Relaxed structures: ScNbGe2

In ScNbGe2, every Ge atom was replaced by Si or Ga. Each began in the structure of ScNbGe2, and the atoms and the lattice relaxed within its symmetry.

ScNbSi2 (Amm2), held on the lattice of ScNbGe2, relaxed in PBEsol (VASP):
{"group": "Amm2", "cell": {"a": 7.692, "b": 3.745, "c": 4.835}, "sites": [["Nb", "2b", 0.5, 0, 0.0049], ["Sc", "2a", 0, 0, 0.0742], ["Si", "4c", 0.261, 0, 0.562]]}
